Computed properties of NbWSi2 (P-6m2)

This crystal was built from NbWAs2 (P-6m2; itself made from NbN by substitution) by replacing As by Si.

We optimised the atoms and lattice with plane-wave PBE in VASP, keeping the symmetry. For comparison we relaxed it with the machine-learned potential MACE-MPA-0.

Computing times, on virtual CPUs of a shared server
Method | k-points | One run
PBE (VASP) | 14×14×6 | not given
r2SCAN (GPAW) | 14×14×6 | 5 min on 2 CPUs
MACE-MPA-0 | n/a | under 1 s on 1 CPU
One run is the wall time to compute the 4-atom cell from scratch, at fixed geometry with those k-points, plus any analysis of its bands, orbitals and charges, which differs between methods.

The plasma energy is the unscreened one, from the bands' slopes on the Fermi surface, which was sampled on a fine grid of its own, and not on the k-mesh. It is not the plasmon's energy, which is shifted by transitions between bands. Among metals that have been measured, Drude fits to optical data mostly come within 10% of such values for simple and noble metals. They are up to about 40% lower for transition metals and their compounds, and lower still for strongly correlated ones. The mean over directions is a root mean square. Spin-orbit coupling can matter with W: in tests on metals with 5d elements, it lowered the plasma energy by 5% typically and 17% at most. The product ρλ of resistivity and mean free path follows from the Fermi surface alone, which was sampled on a fine grid of its own, and not on the k-mesh. It assumes one mean free path λ for all electrons, and gives neither ρ nor λ by itself. The smaller it is, the less resistivity a thin film's or wire's surfaces add. As a guide to real films it is rough: among metals that have been measured, fits to resistivity against thickness match it for some, and are larger for most, at times tenfold. The mean over directions is a harmonic one. Spin-orbit coupling can matter with W: in tests on W and Pt, it raised ρλ by 10 to 25%.

Method | Formation energy (eV/atom) | Volume per atom (Å³) | Drude plasma energy (mean over directions), in eV | Resistivity times mean free path, ρλ (mean over directions), in 10⁻¹⁶ Ω m²
PBE | −0.205 | 15.62 | 4.72 | 12.4
MACE-MPA-0 | −0.257 | 15.85 | n/a | n/a

It has no band gap in PBE, and the states at the Fermi level are mainly W d and Nb d.

At 0 K, PBE finds no imaginary vibration at the zone centre.

The crystal is hexagonal (P-6m2). Its primitive cell in extended XYZ format, in Å:
4
Lattice="3.0935 0 0 -1.5467 2.679 0 0 0 7.5369" pbc="T T T"
Si 0 1.786 5.717
Si 0 1.786 1.82
Nb 1.547 0.893 3.768
W 1.547 0.893 0